Relaxed structures: Sr2SiO4

Films of Sr2SiO4 were cut with (010), (100) or (110) faces. Each has the bulk's composition, and bare surfaces. Indices refer to the conventional cell of the ordered crystal (P21/m). The in-plane lattice was held at the bulk's, and all atoms relaxed.

Sr2SiO4 (P21/m), relaxed in PBEsol:
{"group": "P2_1/m", "cell": {"a": 5.529, "b": 5.672, "c": 6.896, "beta": 109.13}, "sites": [["O", "2e", 0.3911, 0.75, 0.0436], ["O", "2e", 0.4377, 0.75, 0.6606], ["O", "4f", 0.0458, 0.5218, 0.7369], ["Si", "2e", 0.2398, 0.75, 0.794], ["Sr", "2e", 0.1882, 0.25, 0.0282], ["Sr", "2e", 0.2961, 0.25, 0.5718]]}

The (010) surface of Sr2SiO4 (P21/m), 14.2 Å film, relaxed in HSE06:
35
Lattice="6.9233 0.0185 0 -1.8055 5.258 0 0 0 26.9321" pbc="T T F"
O 0.393 5.214 6.667
O 5.726 3.107 7.422
Sr 0.047 0.943 7.612
Si 0.151 4 7.712
Sr 3.456 1.743 7.85
O 1.387 2.951 7.995
O -0.089 4.859 9.111
O 5.127 0.326 9.199
O 3.763 2.29 10.416
Si 5.042 1.272 10.539
Sr 1.574 3.654 10.567
O -0.479 2.058 10.736
Sr 5.177 4.281 10.695
O 4.892 0.26 11.819
O 0.032 5.013 12.189
Sr -0.281 1.016 13.466
Sr 3.299 1.481 13.466
O 1.219 2.944 13.466
O 5.43 3.271 13.466
Si -0.031 4 13.466
O 0.032 5.013 14.743
O 4.892 0.26 15.113
O -0.479 2.058 16.196
Sr 5.177 4.281 16.237
Si 5.042 1.272 16.393
Sr 1.574 3.654 16.365
O 3.763 2.29 16.517
O 5.127 0.326 17.733
O -0.089 4.859 17.821
O 1.387 2.951 18.937
Sr 3.456 1.743 19.082
Si 0.151 4 19.22
Sr 0.047 0.943 19.32
O 5.726 3.107 19.51
O 0.393 5.214 20.265

The (010) surface of Sr2SiO4 (P21/m), 14.2 Å film, relaxed in PBEsol:
35
Lattice="6.8956 0.0001 0 -1.8121 5.2234 0 0 0 26.9321" pbc="T T F"
O 0.337 5.187 6.698
O 5.645 3.08 7.558
Sr 0.016 0.944 7.678
Si 0.127 3.99 7.78
Sr 3.403 1.694 7.945
O 1.366 2.928 8.055
O 5.096 0.272 9.239
O -0.057 4.894 9.173
O 3.732 2.247 10.481
Si 5.026 1.231 10.583
Sr 1.574 3.623 10.615
Sr 5.161 4.226 10.703
O -0.456 2.042 10.759
O 4.892 0.208 11.867
O 0.031 4.995 12.183
Sr -0.252 0.997 13.466
Sr 3.312 1.486 13.466
O 1.24 2.922 13.466
O 5.4 3.214 13.466
Si -0.027 3.973 13.466
O 0.031 4.995 14.749
O 4.892 0.208 15.066
O -0.456 2.042 16.173
Sr 5.161 4.226 16.23
Si 5.026 1.231 16.349
Sr 1.574 3.623 16.317
O 3.732 2.247 16.451
O 5.096 0.272 17.693
O -0.057 4.894 17.759
O 1.366 2.928 18.877
Sr 3.403 1.694 18.987
Si 0.127 3.99 19.152
Sr 0.016 0.944 19.254
O 5.645 3.08 19.374
O 0.337 5.187 20.234

The (010) surface of Sr2SiO4 (P21/m), 14.2 Å film, relaxed in r2SCAN:
35
Lattice="6.9508 0.0071 0 -1.8213 5.2337 0 0 0 26.9321" pbc="T T F"
O 0.336 5.187 6.674
Sr 0.001 0.945 7.649
O 5.695 3.132 7.569
Si 0.131 4.011 7.767
Sr 3.414 1.701 7.929
O 1.358 2.944 8.026
O -0.031 4.918 9.15
O 5.126 0.278 9.23
O 3.782 2.245 10.487
Si 5.066 1.226 10.573
Sr 1.598 3.623 10.614
O -0.47 2.019 10.736
Sr 5.221 4.241 10.678
O 4.937 0.21 11.851
O 0.043 4.999 12.185
Sr -0.252 0.989 13.466
Sr 3.347 1.505 13.466
O 1.24 2.937 13.466
O 5.471 3.242 13.466
Si -0.016 3.989 13.466
O 0.043 4.999 14.747
O 4.937 0.21 15.081
O -0.47 2.019 16.196
Sr 1.598 3.623 16.318
Sr 5.221 4.241 16.254
Si 5.066 1.226 16.359
O 3.782 2.245 16.445
O 5.126 0.278 17.702
O -0.031 4.918 17.782
O 1.358 2.944 18.906
Sr 3.414 1.701 19.003
Si 0.131 4.011 19.165
Sr 0.001 0.945 19.283
O 5.695 3.132 19.363
O 0.336 5.187 20.258

The (100) surface of Sr2SiO4 (P21/m), 10.4 Å film, relaxed in HSE06:
28
Lattice="5.7386 0 0 0 6.9233 0 0 0 22.9681" pbc="T T F"
O 0.04 2.147 6.707
O 2.829 2.147 6.707
Sr 4.304 0.388 7.107
Si 1.435 1.999 7.507
Sr 4.304 3.423 8.192
O 1.435 0.542 8.31
O 1.435 3.235 8.648
O 4.304 5.728 9.061
O 4.304 1.458 9.543
Sr 1.435 5.3 9.94
Si 4.304 6.893 10.209
Sr 1.435 1.678 10.503
O 3.014 6.802 11.206
O 5.594 6.802 11.206
O 0.145 3.761 11.762
O 2.725 3.761 11.762
Sr 4.304 1.961 12.465
Si 1.435 3.669 12.759
Sr 4.304 5.262 13.029
O 1.435 2.181 13.426
O 1.435 4.834 13.907
O 4.304 0.404 14.32
O 4.304 3.096 14.658
Sr 1.435 0.216 14.776
Si 4.304 1.64 15.461
Sr 1.435 3.251 15.862
O 2.91 1.492 16.261
O 5.698 1.492 16.261

The (100) surface of Sr2SiO4 (P21/m), 10.4 Å film, relaxed in PBEsol:
28
Lattice="5.6718 0 0 0 6.8956 0 0 0 22.9681" pbc="T T F"
O 0.018 2.115 6.713
O 2.817 2.115 6.713
Sr 4.254 0.351 7.148
Si 1.418 1.969 7.517
Sr 4.254 3.393 8.214
O 1.418 0.503 8.333
O 1.418 3.22 8.656
O 4.254 5.675 9.092
O 4.254 1.45 9.558
Sr 1.418 5.276 9.939
Si 4.254 6.852 10.239
Sr 1.418 1.671 10.507
O 2.959 6.771 11.245
O 5.549 6.771 11.245
O 0.123 3.749 11.723
O 2.713 3.749 11.723
Sr 4.254 1.953 12.461
Si 1.418 3.668 12.729
Sr 4.254 5.244 13.029
O 1.418 2.174 13.41
O 1.418 4.845 13.876
O 4.254 0.404 14.312
O 4.254 3.121 14.635
Sr 1.418 0.232 14.754
Si 4.254 1.656 15.451
Sr 1.418 3.273 15.82
O 2.854 1.509 16.255
O 5.653 1.509 16.255

The (100) surface of Sr2SiO4 (P21/m), 10.4 Å film, relaxed in r2SCAN:
28
Lattice="5.6951 0 0 0 6.9508 0 0 0 22.9681" pbc="T T F"
O 0.03 2.146 6.707
O 2.818 2.146 6.707
Sr 4.271 0.367 7.125
Si 1.424 1.997 7.504
Sr 4.271 3.424 8.222
O 1.424 0.532 8.305
O 1.424 3.235 8.646
O 4.271 5.739 9.096
O 4.271 1.449 9.575
Sr 1.424 5.318 9.93
Si 4.271 6.908 10.242
Sr 1.424 1.678 10.509
O 2.98 6.82 11.239
O 5.563 6.82 11.239
O 0.132 3.784 11.729
O 2.715 3.784 11.729
Sr 4.271 1.975 12.459
Si 1.424 3.697 12.726
Sr 4.271 5.286 13.038
O 1.424 2.204 13.393
O 1.424 4.865 13.872
O 4.271 0.418 14.322
Sr 1.424 0.229 14.746
O 4.271 3.121 14.663
Si 4.271 1.657 15.464
Sr 1.424 3.286 15.843
O 2.877 1.507 16.261
O 5.665 1.507 16.261

The (110) surface of Sr2SiO4 (P21/m), 7.7 Å film, relaxed in HSE06:
28
Lattice="6.9233 0.0126 0 -1.8055 7.7832 0 0 0 20.3299" pbc="T T F"
O 1.829 1.787 6.514
Sr -0.316 3.516 6.829
Sr 1.391 7.464 7.007
O -0.51 6.044 7.242
O 3.685 6.79 7.626
Si 1.858 2.222 8.071
Si 4.998 5.973 8.113
O 1.826 3.842 8.259
O 4.909 4.324 8.286
O 3.102 1.407 8.806
O 0.399 1.811 8.775
O 5.267 6.438 9.694
Sr 0.134 4.502 9.855
Sr 5.353 0.578 9.967
Sr 3.399 4.291 10.363
Sr 1.695 0.354 10.475
O 1.679 6.214 10.636
O 5.649 3.462 11.524
O 1.429 3.045 11.555
O 3.843 0.545 12.044
O 0.002 1.014 12.071
Si 1.948 6.679 12.217
Si -0.03 2.634 12.259
O 3.261 5.861 12.704
O 0.533 6.595 13.088
Sr 5.555 5.188 13.323
Sr 2.145 1.34 13.501
O -0.001 3.069 13.815

The (110) surface of Sr2SiO4 (P21/m), 7.7 Å film, relaxed in PBEsol:
28
Lattice="6.8956 0.0001 0 -1.8121 7.7106 0 0 0 20.3299" pbc="T T F"
O 1.835 1.738 6.523
Sr -0.331 3.467 6.853
Sr 1.386 7.38 7.05
O -0.498 5.97 7.287
O 3.659 6.743 7.653
Si 1.864 2.208 8.078
Si 4.962 5.895 8.144
O 1.818 3.841 8.242
O 4.862 4.235 8.298
O 3.113 1.403 8.834
O 0.39 1.803 8.793
O 5.219 6.342 9.744
Sr 0.131 4.452 9.85
Sr 5.327 0.571 9.963
Sr 3.381 4.235 10.367
Sr 1.681 0.353 10.48
O 1.676 6.174 10.586
O 1.422 3.003 11.537
O 5.594 3.402 11.496
O 3.845 0.57 12.032
O -0.006 0.965 12.088
Si 1.933 6.621 12.186
Si -0.052 2.597 12.252
O 3.236 5.773 12.676
O 0.499 6.545 13.043
Sr 5.51 5.136 13.28
Sr 2.143 1.338 13.477
O -0.022 3.068 13.807

The (110) surface of Sr2SiO4 (P21/m), 7.7 Å film, relaxed in r2SCAN:
28
Lattice="6.9508 0.0048 0 -1.8213 7.7347 0 0 0 20.3299" pbc="T T F"
O 1.876 1.741 6.525
Sr -0.339 3.468 6.837
Sr 1.427 7.387 7.074
O -0.494 6.008 7.333
O 3.728 6.771 7.659
Si 1.888 2.225 8.066
O 1.833 3.851 8.218
Si 5.017 5.925 8.16
O 4.904 4.271 8.285
O 3.132 1.452 8.848
O 0.419 1.816 8.774
Sr 0.141 4.467 9.848
O 5.257 6.354 9.76
Sr 5.372 0.599 9.987
Sr 3.409 4.229 10.343
Sr 1.688 0.356 10.482
O 1.703 6.208 10.57
O 5.649 3.375 11.482
O 1.411 3.006 11.556
O 3.876 0.556 12.045
O -0.003 0.972 12.112
Si 1.943 6.637 12.17
Si -0.058 2.598 12.264
O 3.232 5.791 12.67
O 0.503 6.549 12.997
Sr 5.532 5.175 13.256
Sr 2.169 1.354 13.493
O -0.046 3.081 13.805
